Relaxed structures from a DFT study of Ni on C's site in C (Fd-3m)

They can include metastable forms and reference structures, such as a clean host or a free molecule. Learned potentials proposed many of the starting structures, and made any amorphous part.

A periodic cell (C279Ni, charge -2, atomic moments summing to 1.6 μB), relaxed in r2SCAN:
280
Lattice="0 -7.1195 10.6792 -7.1195 -10.6792 0 10.6792 0 -7.1195" pbc="T T T"
C 9.33 -1.354 -6.692
C 4.89 -7.562 -5.792
C 6.674 -5.782 -5.786
C 8.452 -4.007 -5.783
C 8.459 -0.444 -5.787
C 3.007 -9.244 -5.683
C 2.209 -10.217 -4.876
C 3.982 -8.437 -4.879
C 5.779 -6.674 -4.9
C 7.562 -4.895 -4.895
C 5.783 -3.114 -4.894
C 9.347 -3.117 -4.895
C 7.568 -1.333 -4.897
C 3.116 -11.128 -4
C 1.313 -9.349 -3.983
C 4.89 -9.348 -4.005
C 6.668 -7.567 -4.009
C 3.116 -7.542 -3.985
C 4.892 -5.781 -4.004
C 6.674 -4.003 -4.005
C 4.894 -2.225 -4.003
C 8.456 -2.224 -4.006
C 6.674 -0.446 -4.003
C 2.226 -12.013 -3.113
C 0.432 -10.231 -3.101
C 4.002 -10.234 -3.116
C 5.778 -8.458 -3.118
C 2.219 -8.45 -3.108
C 0.446 -6.673 -3.115
C 3.999 -6.661 -3.104
C 7.56 -6.678 -3.118
C 2.224 -4.892 -3.111
C 5.782 -4.893 -3.116
C 4.002 -3.112 -3.111
C 7.565 -3.114 -3.116
C 5.784 -1.334 -3.113
C 3.113 -12.908 -2.221
C -2.225 -11.123 -2.224
C 1.331 -11.125 -2.221
C 4.894 -11.121 -2.226
C -0.453 -9.344 -2.216
C 3.111 -9.343 -2.225
C 1.333 -7.562 -2.22
C 4.89 -7.562 -2.226
C -0.442 -5.783 -2.224
C 3.116 -5.776 -2.217
C 6.671 -5.784 -2.228
C 1.337 -4.004 -2.223
C 4.894 -4.002 -2.223
C 8.452 -4.005 -2.227
C 3.111 -2.221 -2.219
C 6.674 -2.225 -2.225
C 2.223 -13.795 -1.335
C 0.443 -12.014 -1.333
C 4.005 -12.007 -1.341
C -1.341 -10.233 -1.329
C 2.222 -10.232 -1.334
C 5.784 -10.233 -1.336
C 0.441 -8.452 -1.331
C 4.001 -8.454 -1.336
C 7.561 -8.456 -1.338
C -3.107 -8.447 -1.34
C -1.331 -6.67 -1.335
C 2.224 -6.672 -1.331
C 5.779 -6.676 -1.34
C 0.447 -4.893 -1.333
C 4.004 -4.891 -1.329
C 7.563 -4.896 -1.338
C 2.223 -3.113 -1.327
C 5.785 -3.114 -1.334
C 3.999 -1.33 -1.328
C 4.893 -12.889 -0.46
C 6.666 -7.563 -0.454
C 3.114 -14.681 -0.449
C 1.332 -12.905 -0.445
C -4.015 -11.117 -0.437
C -0.448 -11.124 -0.443
C 3.111 -11.122 -0.447
C -2.229 -9.343 -0.443
C 1.332 -9.343 -0.444
C 4.892 -9.343 -0.447
C -0.446 -7.562 -0.442
C 3.114 -7.564 -0.444
C -3.98 -7.533 -0.445
C -2.215 -5.774 -0.444
C 1.336 -5.784 -0.442
C 4.895 -5.785 -0.444
C 8.452 -5.785 -0.45
C -0.442 -4.003 -0.442
C 3.118 -4.005 -0.439
C 6.675 -4.006 -0.445
C 1.334 -2.225 -0.436
C 4.895 -2.226 -0.442
C 0.446 -13.796 0.446
C 4.008 -13.768 0.419
C -1.336 -12.014 0.447
C 2.222 -12.011 0.444
C 5.785 -12.008 0.439
Ni -6.572 -10.234 0.445
C -3.123 -10.233 0.447
C 0.442 -10.232 0.446
C 4.002 -10.233 0.442
C -1.338 -8.453 0.446
C 2.223 -8.454 0.446
C 5.782 -8.456 0.442
C -4.88 -8.423 0.412
C -3.1 -6.657 0.44
C 0.445 -6.673 0.448
C 4.005 -6.676 0.446
C 7.554 -6.68 0.43
C -1.33 -4.89 0.445
C 2.226 -4.896 0.449
C 5.791 -4.902 0.446
C 9.346 -4.897 0.442
C 0.447 -3.115 0.45
C 4.021 -3.131 0.453
C 2.241 -1.364 0.48
C 1.337 -14.686 1.335
C -3.978 -12.934 1.337
C -0.445 -12.905 1.335
C 3.113 -12.898 1.328
C -2.227 -11.125 1.337
C 1.332 -11.122 1.333
C 4.892 -11.122 1.331
C -4.017 -9.349 1.33
C -0.447 -9.342 1.336
C 3.114 -9.344 1.334
C 6.671 -9.345 1.333
C -2.226 -7.562 1.335
C 1.334 -7.564 1.336
C 4.895 -7.566 1.334
C 8.434 -7.561 1.312
C -0.445 -5.785 1.338
C 3.116 -5.787 1.337
C 6.678 -5.789 1.332
C 10.237 -5.781 1.329
C 1.337 -4.009 1.341
C 4.905 -4.016 1.335
C -0.441 -2.23 1.341
C -5.669 -11.297 1.51
C 4.028 -15.527 2.177
C -1.33 -13.798 2.226
C 2.226 -13.792 2.224
C -3.106 -12.02 2.232
C 0.444 -12.012 2.224
C 4.003 -12.012 2.221
C -1.337 -10.233 2.225
C 2.223 -10.233 2.223
C 5.782 -10.236 2.222
C -3.123 -8.458 2.22
C 0.444 -8.454 2.226
C 4.005 -8.455 2.224
C 7.559 -8.459 2.22
C -1.336 -6.676 2.226
C 2.226 -6.677 2.226
C 5.787 -6.678 2.224
C 9.331 -6.694 2.205
C 0.446 -4.899 2.229
C 4.01 -4.901 2.228
C 7.57 -4.9 2.226
C 2.231 -3.131 2.237
C -6.652 -12.062 2.273
C -4.88 -10.266 2.256
C 1.341 -16.468 3.115
C -0.443 -14.685 3.113
C 3.117 -14.679 3.108
C -2.22 -12.906 3.117
C 1.332 -12.9 3.112
C 4.892 -12.901 3.111
C -3.979 -11.124 3.145
C -0.446 -11.123 3.114
C 3.113 -11.123 3.112
C 6.667 -11.13 3.115
C 8.434 -9.367 3.12
C -2.226 -9.344 3.116
C 1.334 -9.344 3.115
C 4.894 -9.345 3.113
C -0.445 -7.564 3.116
C 3.116 -7.566 3.115
C 6.677 -7.567 3.113
C -2.228 -5.787 3.115
C 1.336 -5.788 3.118
C 4.898 -5.789 3.114
C -0.446 -4.012 3.121
C 3.119 -4.014 3.12
C -5.79 -12.948 3.159
C -1.331 -15.576 4.003
C 2.21 -15.556 4.021
C -3.111 -13.797 4.006
C 0.434 -13.783 4.005
C 4.001 -13.793 4
C -4.89 -12.023 4.018
C -1.335 -12.012 4.008
C 2.224 -12.012 4.003
C 5.779 -12.016 4.002
C -3.101 -10.238 4.021
C 0.445 -10.234 4.004
C 4.004 -10.235 4.003
C 7.552 -10.248 4.002
C -1.336 -8.455 4.004
C 2.226 -8.456 4.004
C 5.786 -8.456 4.003
C 0.446 -6.677 4.006
C 4.008 -6.678 4.005
C 7.571 -6.676 4.002
C -1.337 -4.899 4.005
C 2.228 -4.903 4.01
C 0.448 -3.142 4.031
C -0.44 -16.465 4.891
C -2.221 -14.685 4.893
C 1.315 -14.663 4.888
C -4.001 -12.906 4.9
C -0.449 -12.899 4.892
C 3.113 -12.901 4.893
C -2.217 -11.121 4.903
C 1.335 -11.124 4.893
C 4.893 -11.123 4.895
C -4.005 -9.343 4.895
C -0.444 -9.344 4.895
C 3.116 -9.345 4.894
C 6.673 -9.347 4.895
C -2.228 -7.565 4.893
C 1.337 -7.566 4.895
C 4.898 -7.567 4.894
C -0.446 -5.788 4.895
C 3.118 -5.789 4.896
C 1.335 -4.02 4.909
C -3.109 -15.574 5.78
C 0.441 -15.571 5.787
C -4.891 -13.795 5.784
C -1.335 -13.793 5.784
C 2.221 -13.786 5.787
C -3.111 -12.014 5.788
C 0.444 -12.015 5.782
C 4.003 -12.012 5.784
C -1.33 -10.236 5.787
C 2.225 -10.234 5.784
C 0.446 -8.455 5.784
C 4.005 -8.455 5.784
C -1.336 -6.677 5.783
C 2.227 -6.677 5.785
C 5.792 -6.675 5.779
C 0.446 -4.903 5.79
C -2.213 -16.465 6.665
C -4 -14.683 6.669
C -0.445 -14.682 6.674
C -2.223 -12.904 6.676
C 1.335 -12.9 6.675
C -4.004 -11.121 6.673
C -0.441 -11.129 6.671
C 3.114 -11.122 6.676
C -2.225 -9.344 6.671
C 1.336 -9.346 6.673
C -0.446 -7.565 6.673
C 3.119 -7.565 6.673
C 1.336 -5.788 6.675
C -3.098 -17.349 7.548
C -4.889 -15.566 7.551
C -1.333 -15.571 7.564
C -3.113 -13.793 7.563
C -1.333 -12.016 7.564
C -3.114 -10.234 7.563
C 0.445 -10.246 7.555
C -1.337 -8.458 7.557
C 2.223 -8.451 7.566
C 0.445 -6.675 7.565
C -3.977 -16.464 8.425
C -5.791 -14.641 8.41
C -4.003 -12.896 8.45
C -0.44 -9.365 8.434
C -2.22 -14.68 8.454
C -2.224 -11.125 8.453
C 1.333 -7.56 8.454
C -4.878 -17.321 9.314
C -4.892 -13.779 9.333
C -3.113 -12.011 9.341
C -1.336 -10.24 9.342
C 0.426 -8.471 9.329
C -5.668 -16.29 10.06
C -0.551 -7.666 10.133

A periodic cell (C279Ni), relaxed in r2SCAN:
280
Lattice="0 -7.1195 10.6792 -7.1195 -10.6792 0 10.6792 0 -7.1195" pbc="T T T"
C 9.346 -1.339 -6.67
C 4.889 -7.556 -5.795
C 6.672 -5.782 -5.787
C 8.451 -4.008 -5.782
C 8.456 -0.445 -5.783
C 3.044 -9.292 -5.713
C 2.221 -10.239 -4.879
C 4.004 -8.45 -4.886
C 5.779 -6.673 -4.899
C 7.56 -4.896 -4.895
C 5.783 -3.114 -4.894
C 9.341 -3.123 -4.889
C 7.565 -1.336 -4.893
C 3.114 -11.14 -3.982
C 4.893 -9.35 -3.991
C 1.324 -9.347 -3.989
C 3.112 -7.555 -3.994
C 6.666 -7.567 -4.008
C 4.891 -5.782 -4.006
C 6.671 -4.004 -4.005
C 4.892 -2.224 -4.004
C 8.452 -2.227 -4.002
C 6.674 -0.446 -4.003
C 2.219 -12.019 -3.104
C 0.438 -10.236 -3.106
C 4.001 -10.237 -3.106
C 2.222 -8.454 -3.109
C 5.782 -8.456 -3.111
C 0.447 -6.674 -3.115
C 4.003 -6.67 -3.11
C 7.558 -6.677 -3.118
C 2.225 -4.893 -3.113
C 5.781 -4.894 -3.116
C 4.001 -3.113 -3.113
C 7.56 -3.116 -3.115
C 5.781 -1.335 -3.113
C 3.111 -12.91 -2.217
C -2.229 -11.122 -2.224
C 1.329 -11.126 -2.218
C 4.895 -11.123 -2.22
C -0.45 -9.344 -2.22
C 3.112 -9.345 -2.22
C 1.333 -7.563 -2.221
C 4.892 -7.564 -2.223
C -0.442 -5.783 -2.224
C 3.114 -5.782 -2.221
C 6.669 -5.784 -2.227
C 1.336 -4.005 -2.222
C 4.891 -4.004 -2.224
C 8.449 -4.005 -2.227
C 3.109 -2.222 -2.222
C 6.67 -2.225 -2.224
C 2.218 -13.794 -1.335
C 0.439 -12.014 -1.332
C 4.003 -12.007 -1.339
C -1.341 -10.234 -1.332
C 2.22 -10.233 -1.332
C 5.785 -10.232 -1.332
C 0.442 -8.454 -1.332
C 4.002 -8.454 -1.333
C 7.563 -8.454 -1.335
C -3.109 -8.447 -1.344
C -1.332 -6.671 -1.336
C 2.224 -6.674 -1.332
C 5.781 -6.675 -1.336
C 0.446 -4.895 -1.332
C 4.003 -4.894 -1.332
C 7.559 -4.895 -1.339
C 2.223 -3.116 -1.33
C 5.78 -3.114 -1.334
C 3.993 -1.33 -1.33
C 3.111 -14.678 -0.454
C 4.894 -12.886 -0.461
C -3.989 -7.538 -0.457
C 8.449 -5.782 -0.452
C 1.33 -12.903 -0.444
C -4.022 -11.112 -0.436
C -0.451 -11.124 -0.443
C 3.111 -11.12 -0.445
C -2.231 -9.342 -0.446
C 1.331 -9.343 -0.443
C 4.894 -9.343 -0.444
C -0.447 -7.564 -0.444
C 3.114 -7.564 -0.443
C 6.671 -7.564 -0.448
C -2.22 -5.778 -0.446
C 1.334 -5.786 -0.442
C 4.894 -5.785 -0.444
C -0.444 -4.006 -0.441
C 3.115 -4.008 -0.44
C 6.671 -4.005 -0.446
C 1.332 -2.232 -0.434
C 4.889 -2.224 -0.442
C 0.441 -13.793 0.444
C 4.004 -13.761 0.412
C -1.34 -12.014 0.447
C 2.22 -12.008 0.443
C 5.787 -12.005 0.439
Ni -6.45 -10.235 0.445
C -3.126 -10.234 0.446
C 0.44 -10.232 0.446
C 4.003 -10.231 0.444
C -1.34 -8.454 0.445
C 2.223 -8.454 0.446
C 5.784 -8.454 0.445
C -4.895 -8.421 0.414
C -3.109 -6.663 0.44
C 0.443 -6.676 0.447
C 4.005 -6.676 0.446
C 7.56 -6.674 0.437
C -1.334 -4.894 0.446
C 2.225 -4.899 0.449
C 5.787 -4.898 0.446
C 9.339 -4.89 0.433
C 0.444 -3.121 0.454
C 4.012 -3.126 0.452
C 2.226 -1.367 0.477
C 1.333 -14.682 1.331
C -3.988 -12.931 1.348
C -0.448 -12.904 1.335
C 3.112 -12.892 1.326
C -2.23 -11.126 1.338
C 1.33 -11.12 1.334
C 4.894 -11.119 1.332
C -4.023 -9.355 1.326
C -0.45 -9.343 1.335
C 3.114 -9.343 1.335
C 6.675 -9.343 1.334
C -2.231 -7.565 1.332
C 1.333 -7.565 1.336
C 4.895 -7.565 1.336
C 8.445 -7.562 1.32
C -0.448 -5.788 1.337
C 3.116 -5.788 1.338
C 6.676 -5.786 1.333
C 10.234 -5.769 1.312
C 1.336 -4.014 1.343
C 4.9 -4.012 1.337
C -0.442 -2.24 1.352
C -5.716 -11.318 1.552
C 4.013 -15.495 2.139
C -1.332 -13.797 2.226
C 2.222 -13.785 2.219
C -3.109 -12.021 2.235
C 0.442 -12.011 2.223
C 4.003 -12.007 2.22
C -1.34 -10.234 2.225
C 2.222 -10.232 2.223
C 5.785 -10.232 2.224
C -3.128 -8.459 2.22
C 0.442 -8.455 2.225
C 4.005 -8.454 2.225
C 7.566 -8.454 2.224
C -1.34 -6.678 2.225
C 2.224 -6.678 2.226
C 5.788 -6.676 2.225
C 9.342 -6.67 2.209
C 0.443 -4.902 2.23
C 4.009 -4.902 2.228
C 7.567 -4.895 2.224
C 2.228 -3.136 2.243
C -6.666 -12.092 2.311
C -4.887 -10.263 2.271
C 1.338 -16.464 3.112
C -0.442 -14.685 3.114
C 3.117 -14.668 3.098
C -2.219 -12.908 3.119
C 1.332 -12.899 3.111
C 4.894 -12.895 3.108
C -3.983 -11.133 3.148
C -0.447 -11.123 3.114
C 3.113 -11.121 3.112
C 6.673 -11.123 3.114
C 8.449 -9.353 3.117
C -2.23 -9.346 3.114
C 1.333 -9.344 3.114
C 4.895 -9.343 3.114
C -0.448 -7.566 3.114
C 3.115 -7.566 3.115
C 6.678 -7.565 3.114
C -2.231 -5.788 3.114
C 1.335 -5.79 3.118
C 4.898 -5.788 3.115
C -0.448 -4.016 3.123
C 3.12 -4.017 3.122
C -5.789 -12.962 3.175
C -1.33 -15.576 4.003
C 2.227 -15.57 4
C -3.11 -13.798 4.008
C 0.444 -13.79 4.003
C 4.001 -13.786 3.997
C -4.89 -12.029 4.026
C -1.333 -12.014 4.007
C 2.223 -12.011 4.002
C 5.782 -12.011 4.002
C -3.104 -10.238 4.02
C 0.443 -10.234 4.003
C 4.004 -10.233 4.003
C 7.562 -10.238 4.006
C -1.338 -8.455 4.003
C 2.224 -8.455 4.003
C 5.787 -8.455 4.004
C 0.443 -6.678 4.005
C 4.008 -6.678 4.004
C 7.57 -6.675 4.003
C -1.34 -4.901 4.005
C 2.227 -4.904 4.01
C 0.444 -3.148 4.037
C -0.439 -16.465 4.893
C -2.219 -14.686 4.893
C 1.33 -14.675 4.893
C -3.998 -12.908 4.903
C -0.444 -12.903 4.894
C 3.113 -12.9 4.891
C -2.217 -11.124 4.903
C 1.334 -11.123 4.893
C 4.893 -11.122 4.894
C -4.004 -9.345 4.899
C -0.446 -9.344 4.893
C 3.115 -9.344 4.892
C 6.674 -9.345 4.895
C -2.229 -7.565 4.892
C 1.335 -7.566 4.893
C 4.897 -7.566 4.893
C -0.448 -5.788 4.894
C 3.119 -5.789 4.894
C 1.335 -4.023 4.91
C -3.108 -15.574 5.779
C 0.447 -15.574 5.785
C -4.891 -13.794 5.785
C -1.332 -13.794 5.784
C 2.225 -13.791 5.784
C -3.109 -12.015 5.79
C 0.446 -12.014 5.783
C 4.003 -12.012 5.783
C -1.33 -10.235 5.787
C 2.225 -10.234 5.783
C 0.444 -8.455 5.782
C 4.005 -8.455 5.782
C -1.339 -6.676 5.78
C 2.227 -6.677 5.782
C 5.79 -6.675 5.78
C 0.443 -4.903 5.788
C -2.215 -16.463 6.666
C -3.998 -14.68 6.666
C -0.442 -14.683 6.674
C -2.22 -12.903 6.676
C 1.336 -12.902 6.675
C -4.001 -11.12 6.675
C -0.441 -11.126 6.674
C 3.113 -11.122 6.675
C -2.224 -9.344 6.673
C 1.335 -9.344 6.671
C -0.447 -7.564 6.669
C 3.118 -7.564 6.67
C 1.336 -5.785 6.669
C -3.103 -17.35 7.549
C -4.89 -15.56 7.543
C -1.332 -15.572 7.562
C -3.111 -13.79 7.562
C -1.331 -12.014 7.565
C -3.112 -10.231 7.565
C 0.448 -10.238 7.562
C -1.335 -8.454 7.56
C 2.224 -8.453 7.559
C 0.443 -6.671 7.555
C -3.982 -16.455 8.422
C -5.789 -14.626 8.394
C -4 -12.892 8.448
C -0.445 -9.353 8.444
C 1.335 -7.558 8.44
C -2.22 -14.679 8.451
C -2.222 -11.122 8.454
C -4.886 -17.324 9.298
C -4.893 -13.773 9.326
C -3.111 -12.008 9.342
C -1.333 -10.235 9.345
C 0.446 -8.458 9.336
C -5.716 -16.27 10.017
C -0.516 -7.618 10.162

A periodic cell (C279Ni, charge +2), relaxed in r2SCAN:
280
Lattice="0 -7.1195 10.6792 -7.1195 -10.6792 0 10.6792 0 -7.1195" pbc="T T T"
Ni 4.011 -10.237 -6.674
C 9.324 -1.354 -6.674
C 4.892 -7.551 -5.787
C 6.674 -5.781 -5.785
C 8.453 -4.007 -5.784
C 8.442 -0.443 -5.787
C 2.988 -9.217 -5.659
C 2.205 -10.234 -4.876
C 4.004 -8.434 -4.876
C 5.784 -6.67 -4.893
C 7.563 -4.894 -4.894
C 5.782 -3.115 -4.894
C 9.343 -3.117 -4.893
C 7.561 -1.336 -4.894
C 3.116 -11.122 -3.993
C 1.311 -9.332 -3.981
C 4.892 -9.346 -3.993
C 6.672 -7.564 -4.006
C 3.101 -7.54 -3.981
C 4.893 -5.78 -4.003
C 6.673 -4.004 -4.004
C 4.893 -2.225 -4.005
C 8.453 -2.224 -4.005
C 6.671 -0.445 -4.004
C 2.223 -12.015 -3.112
C 0.436 -10.237 -3.106
C 4.003 -10.234 -3.109
C 5.784 -8.453 -3.112
C 2.219 -8.45 -3.104
C 0.443 -6.671 -3.112
C 4.005 -6.665 -3.105
C 7.562 -6.674 -3.116
C 2.224 -4.891 -3.114
C 5.783 -4.893 -3.114
C 4.003 -3.113 -3.114
C 7.563 -3.114 -3.115
C 5.784 -1.336 -3.114
C 3.113 -12.905 -2.222
C -2.223 -11.124 -2.225
C 1.333 -11.124 -2.221
C 4.894 -11.125 -2.22
C -0.449 -9.341 -2.22
C 3.112 -9.343 -2.219
C 1.33 -7.559 -2.218
C 4.892 -7.563 -2.222
C -0.446 -5.782 -2.224
C 3.111 -5.779 -2.22
C 6.673 -5.784 -2.227
C 1.334 -4.006 -2.224
C 4.893 -4.003 -2.225
C 8.452 -4.005 -2.226
C 3.113 -2.223 -2.224
C 6.673 -2.225 -2.225
C 2.222 -13.794 -1.335
C 0.443 -12.015 -1.334
C 4.003 -12.014 -1.334
C -1.334 -10.234 -1.334
C 2.222 -10.234 -1.332
C 5.783 -10.234 -1.335
C 0.443 -8.453 -1.331
C 4.002 -8.453 -1.333
C 7.562 -8.454 -1.338
C -3.106 -8.45 -1.339
C -1.333 -6.672 -1.335
C 2.223 -6.672 -1.331
C 5.782 -6.673 -1.336
C 0.445 -4.895 -1.334
C 4.006 -4.894 -1.334
C 7.562 -4.895 -1.337
C 2.226 -3.117 -1.335
C 5.785 -3.116 -1.335
C 4.007 -1.336 -1.335
C 6.668 -7.567 -0.45
C -3.982 -7.54 -0.457
C 3.113 -14.683 -0.449
C 1.334 -12.904 -0.445
C 4.895 -12.901 -0.449
C -3.993 -11.122 -0.443
C -0.445 -11.124 -0.444
C 3.113 -11.123 -0.445
C -2.22 -9.343 -0.445
C 1.333 -9.343 -0.443
C 4.891 -9.344 -0.446
C -0.445 -7.562 -0.443
C 3.113 -7.564 -0.443
C -2.222 -5.78 -0.447
C 1.334 -5.784 -0.443
C 4.893 -5.785 -0.444
C 8.452 -5.785 -0.45
C -0.446 -4.009 -0.445
C 3.116 -4.008 -0.443
C 6.675 -4.005 -0.445
C 1.333 -2.237 -0.442
C 4.898 -2.226 -0.444
C 0.445 -13.795 0.445
C 4 -13.785 0.436
C -1.333 -12.015 0.446
C 2.223 -12.013 0.444
C 5.783 -12.012 0.443
C -3.11 -10.234 0.445
C 0.444 -10.234 0.446
C 4.002 -10.233 0.444
C -1.334 -8.453 0.446
C 2.223 -8.454 0.446
C 5.779 -8.455 0.443
C -4.878 -8.435 0.445
C -3.108 -6.666 0.447
C 0.445 -6.674 0.446
C 4.003 -6.675 0.446
C 7.554 -6.672 0.435
C -1.335 -4.895 0.446
C 2.226 -4.896 0.447
C 5.784 -4.895 0.444
C 9.342 -4.894 0.441
C 0.445 -3.121 0.446
C 4.013 -3.123 0.445
C 2.243 -1.353 0.447
C 1.334 -14.685 1.335
C -3.98 -12.929 1.348
C -0.443 -12.905 1.335
C 3.113 -12.9 1.333
C -2.22 -11.125 1.336
C 1.334 -11.123 1.335
C 4.892 -11.123 1.333
C -3.994 -9.346 1.333
C -0.444 -9.344 1.335
C 3.113 -9.344 1.335
C 6.666 -9.348 1.33
C -2.223 -7.563 1.335
C 1.334 -7.564 1.336
C 4.892 -7.565 1.334
C 8.429 -7.576 1.31
C -0.445 -5.785 1.335
C 3.115 -5.787 1.336
C 6.671 -5.785 1.333
C 10.235 -5.786 1.322
C 1.335 -4.011 1.337
C 4.899 -4.01 1.338
C -0.443 -2.237 1.334
C -5.654 -11.257 1.468
C 4.004 -15.554 2.205
C -1.332 -13.795 2.225
C 2.223 -13.791 2.223
C -6.674 -12.034 2.245
C -3.105 -12.018 2.229
C 0.444 -12.013 2.224
C 4.002 -12.011 2.223
C -4.877 -10.235 2.244
C -1.333 -10.234 2.226
C 2.224 -10.233 2.225
C 5.779 -10.235 2.223
C -3.113 -8.453 2.226
C 0.445 -8.454 2.225
C 4.003 -8.455 2.224
C 7.553 -8.459 2.22
C -1.335 -6.674 2.225
C 2.224 -6.676 2.226
C 5.782 -6.676 2.223
C 9.324 -6.675 2.205
C 0.445 -4.897 2.227
C 4.006 -4.899 2.226
C 7.561 -4.895 2.223
C 2.229 -3.126 2.23
C 1.323 -16.467 3.116
C -0.446 -14.685 3.115
C 3.116 -14.671 3.115
C -5.774 -12.929 3.139
C -2.219 -12.908 3.118
C 1.333 -12.9 3.114
C 4.894 -12.898 3.113
C -3.981 -11.137 3.139
C -0.444 -11.123 3.115
C 3.113 -11.122 3.114
C 6.669 -11.126 3.111
C 8.43 -9.368 3.102
C -2.222 -9.344 3.116
C 1.334 -9.343 3.114
C 4.891 -9.345 3.114
C -0.446 -7.565 3.114
C 3.114 -7.565 3.114
C 6.669 -7.566 3.113
C -2.226 -5.784 3.115
C 1.335 -5.787 3.116
C 4.895 -5.787 3.115
C -0.446 -4.009 3.116
C 3.119 -4.012 3.119
C -1.336 -15.575 4.004
C 2.206 -15.554 4.003
C -3.112 -13.797 4.006
C 0.436 -13.785 4.001
C 4.003 -13.787 4.004
C -4.891 -12.019 4.015
C -1.333 -12.014 4.004
C 2.223 -12.011 4.004
C 5.782 -12.012 4.005
C -3.108 -10.233 4.012
C 0.445 -10.233 4.004
C 4.003 -10.233 4.005
C 7.555 -10.242 4.007
C -1.335 -8.454 4.005
C 2.224 -8.455 4.004
C 5.781 -8.456 4.004
C 0.444 -6.676 4.004
C 4.004 -6.676 4.004
C 7.558 -6.675 4.004
C -1.337 -4.896 4.005
C 2.225 -4.899 4.006
C 0.441 -3.124 4.013
C -0.449 -16.463 4.895
C -2.223 -14.686 4.895
C 1.311 -14.661 4.906
C -4 -12.908 4.899
C -0.448 -12.9 4.896
C 3.113 -12.898 4.895
C -2.221 -11.127 4.897
C 1.334 -11.122 4.893
C 4.892 -11.123 4.895
C -4.006 -9.345 4.896
C -0.445 -9.344 4.893
C 3.113 -9.344 4.894
C 6.67 -9.345 4.895
C -2.227 -7.564 4.892
C 1.334 -7.565 4.893
C 4.893 -7.565 4.893
C -0.446 -5.786 4.893
C 3.116 -5.786 4.894
C 1.337 -4.009 4.898
C -3.114 -15.574 5.782
C 0.435 -15.569 5.789
C -4.894 -13.794 5.784
C -1.337 -13.793 5.784
C 2.22 -13.783 5.788
C -3.115 -12.014 5.785
C 0.443 -12.011 5.784
C 4.003 -12.011 5.786
C -1.336 -10.235 5.782
C 2.224 -10.234 5.784
C 0.444 -8.455 5.782
C 4.005 -8.455 5.783
C -1.337 -6.675 5.781
C 2.225 -6.675 5.782
C 5.783 -6.675 5.784
C 0.444 -4.896 5.783
C -2.221 -16.461 6.671
C -4 -14.681 6.669
C -0.449 -14.679 6.678
C -2.224 -12.903 6.673
C 1.33 -12.898 6.679
C -4.007 -11.124 6.672
C -0.448 -11.127 6.669
C 3.114 -11.121 6.675
C -2.23 -9.348 6.668
C 1.334 -9.345 6.671
C -0.447 -7.565 6.668
C 3.115 -7.564 6.67
C 1.335 -5.784 6.669
C -3.107 -17.356 7.556
C -4.892 -15.57 7.554
C -1.335 -15.572 7.565
C -3.113 -13.791 7.562
C -1.336 -12.015 7.563
C -3.119 -10.236 7.561
C 0.445 -10.242 7.556
C -1.34 -8.458 7.553
C 2.225 -8.455 7.561
C 0.444 -6.674 7.558
C -3.982 -16.451 8.43
C -5.775 -14.66 8.43
C -4.003 -12.899 8.449
C -2.23 -11.128 8.449
C -0.459 -9.368 8.43
C 1.332 -7.562 8.442
C -2.221 -14.679 8.452
C -4.877 -17.352 9.326
C -4.893 -13.784 9.339
C -3.116 -12.014 9.342
C -1.34 -10.244 9.34
C 0.444 -8.473 9.326
C -5.657 -16.331 10.104
C -0.574 -7.693 10.106
